Crystal record: HfAgF6 (Fm-3m)

The starting structure is a calculated one from the Open Quantum Materials Database.

Method
The geometry is from r2SCAN (VASP, 520 eV cutoff) under symmetry constraints. Values from PBEsol (VASP) and the machine-learned potential PET-MAD-S 1.6 follow a separate relaxation.

Computing times, on virtual CPUs of a shared Intel Xeon server
Method | k-points | One run
r2SCAN (VASP) | 8×8×8 | not given
r2SCAN (GPAW) | 8×8×8 | 2.5 min on 6 CPUs
PBEsol (VASP) | 8×8×8 | not given
rSCAN (VASP) | 8×8×8 | not given
r2SCAN-L (VASP) | 8×8×8 | not given
PET-MAD-S 1.6 | n/a | under 1 s on 1 CPU
One run is the wall time to compute the 8-atom cell from scratch, at fixed geometry with those k-points, plus any analysis of its bands, orbitals and charges, which differs between methods.

A machine-learned potential finds that this structure, once disturbed, distorts and gains at least 19 meV per atom. The density of states is a broadened average over interpolated bands, and can be 20% or more from the value at the Fermi level itself.

Structure
The crystal is cubic (Fm-3m). Its primitive cell in extended XYZ format, in Å:
8
Lattice="0 4.1829 4.1829 4.1829 0 4.1829 4.1829 4.1829 0" pbc="T T T"
F 2.197 4.183 4.183
F 6.169 4.183 4.183
F 4.183 2.197 4.183
F 4.183 6.169 4.183
F 4.183 4.183 2.197
F 4.183 4.183 6.169
Ag 0 0 0
Hf 4.183 4.183 4.183

Properties
Formation energy (eV/atom): r2SCAN gives −2.986, PBEsol gives −2.744, PET-MAD-S 1.6 gives −2.948
Volume per atom (Å³): r2SCAN gives 18.30, PBEsol gives 18.18, PET-MAD-S 1.6 gives 18.50
Density of states at E_F (states/eV per atom): r2SCAN gives 0.72, PBEsol gives 0.68

It has no band gap in r2SCAN, and the states at the Fermi level are mainly Ag d and F p. The hybrid HSE06 in the program VASP has no result, as it failed a test of convergence. The hybrid HSE03 in the program VASP has no result, as it failed a test of convergence.

Stability
At 0 K, PET-MAD-S 1.6 finds it unstable against strain.